Computed properties of Cd2HfAlPd4 (P4/mmm)

Cd2HfAlPd4 was derived from MgHfPd2 (Fm-3m) by replacing Mg by Cd, then making a 1 + 1 superlattice of Hf and Al (001) planes.

How was it computed?
The geometry is from r2SCAN (our DFT code, 500 eV cutoff) under symmetry constraints. Single-point runs followed with RPA@r2SCAN (VASP). Values from the hybrid HSE06 (our DFT code) follow a separate relaxation.

Computing times, on virtual CPUs of a shared AMD EPYC server
Method | k-points | One run
r2SCAN (our DFT code) | 8×8×6 | 56 s on 1 CPU
r2SCAN (VASP) | 8×8×6 | not given
rSCAN (VASP) | 8×8×6 | not given
MS-B86bl (VASP) | 8×8×6 | not given
HSE06 (our DFT code) | 8×8×6 | 59 s on 8 CPUs
RPA@r2SCAN (VASP) | n/a | not given
PBEsol+DMFT (w2dynamics) | 8×8×6 | not given
One run is the wall time to compute the 8-atom cell from scratch, at fixed geometry with those k-points, plus any analysis of its bands, orbitals and charges, which differs between methods. The RPA's time for a cell covers about twenty starts of its program, on the primitive cell and several k-meshes, which count as one run. DMFT's k-points and times are for primitive cells, which can have fewer atoms, and one run covers its bands and all the iterations of its loop.

The RPA's numerical error is about 5 meV per atom in a crystal with a clear gap and 15 in one without, or at times three times that, so it doesn't resolve smaller differences. HSE06 tends to make a metal's bands too wide and its moments too large, so a GGA is often nearer to measurement. The density of states is a broadened average over interpolated bands, and can be 20% or more from the value at the Fermi level itself.

Where are the atoms?
The crystal is tetragonal (P4/mmm). Its primitive cell in extended XYZ format, in Å:
8
Lattice="0 -4.6224 0 -4.6224 0 0 0 0 -6.1699" pbc="T T T"
Cd 0 0 0
Cd -2.311 -2.311 -3.085
Pd -2.311 0 -4.695
Pd 0 -2.311 -1.475
Pd 0 -2.311 -4.695
Pd -2.311 0 -1.475
Al -2.311 -2.311 0
Hf 0 0 -3.085

What does the calculation predict?
Property | Method and value
Formation energy (eV/atom) | r2SCAN gives −0.602, HSE06 gives −0.723, RPA@r2SCAN gives −0.608
Volume per atom (Å³) | r2SCAN gives 16.48, HSE06 gives 16.58
Density of states within 0.4 eV of E_F (states/eV per atom) | r2SCAN gives 0.43, HSE06 gives 0.36

It has no band gap in r2SCAN. It has none in HSE06 either. The machine-learned potential PET-MAD-S 1.6 has no result, as it relaxes the crystal to another structure. Dynamical mean-field theory (PBEsol+DMFT in w2dynamics; U = 5.1 eV and J = 0.7 eV on Pd d) describes the paramagnet at 600 K. Such results depend on U and J. The paramagnet is a Fermi liquid. It has a mass enhancement of 1.0 and no large unscreened d moment.

What is known of its stability?
At 0 K, PBEsol in our DFT code finds no imaginary vibration at the zone centre.